Crystal record: YScInGa (F-43m)

The starting structure is a calculated one from the Alexandria database (agm001318081).

Structure relaxed by r2SCAN in our DFT code. Also run on that structure: the hybrid HSE06 (our DFT code) and PBEsol+SOC (VASP). Relaxed separately: PBEsol (our DFT code).

Computing times, on virtual CPUs of a shared AMD EPYC server
Method | k-points | One run
r2SCAN (our DFT code) | 9×9×9 | 24 s on 1 CPU
r2SCAN (VASP) | 9×9×9 | not given
PBEsol (our DFT code) | 9×9×9 | 13 s on 1 CPU
PBEsol+SOC (VASP) | 9×9×9 | not given
r2SCAN+D3(BJ) (our DFT code) | 9×9×9 | 13 s on 1 CPU
HSE06 (our DFT code) | 7×7×7 | 39 s on 2 CPUs
One run is the wall time to compute the 4-atom cell from scratch, at fixed geometry with those k-points, plus any analysis of its bands, orbitals and charges, which differs between methods.

The Fermi velocity is from interpolated bands, which at times puts it 10 to 20% too low. HSE06 tends to make a metal's bands too wide and its moments too large, so a GGA is often nearer to measurement. The density of states is a broadened average over interpolated bands, and can be 20% or more from the value at the Fermi level itself.

The crystal is cubic, F-43m (No. 216), with a = 7.132 Å. Its sites are Sc 4b (0, 0, 1/2); Ga 4d (1/4, 1/4, 3/4); Y 4a (0, 0, 0); In 4c (1/4, 1/4, 1/4).

Property | Method and value
Formation energy (eV/atom) | r2SCAN gives −0.568, PBEsol gives −0.536
Volume per atom (Å³) | r2SCAN gives 22.68, PBEsol gives 21.94
Bulk modulus (GPa) | PBEsol gives 71
Density of states at E_F (states/eV per atom) | r2SCAN gives 0.50, HSE06 gives 0.42, PBEsol gives 0.52, PBEsol+SOC gives 0.56
Shear modulus (GPa) | PBEsol gives 25
Highest phonon at Γ (cm⁻¹) | PBEsol gives 181
Mean Fermi velocity (10⁵ m/s) | r2SCAN gives 4.2, HSE06 gives 4.6, PBEsol gives 3.8

It has no band gap in r2SCAN, and the states at the Fermi level are mainly Sc d and Y d. It has none in HSE06 either.

At 0 K, PBEsol finds no imaginary vibration at the zone centre.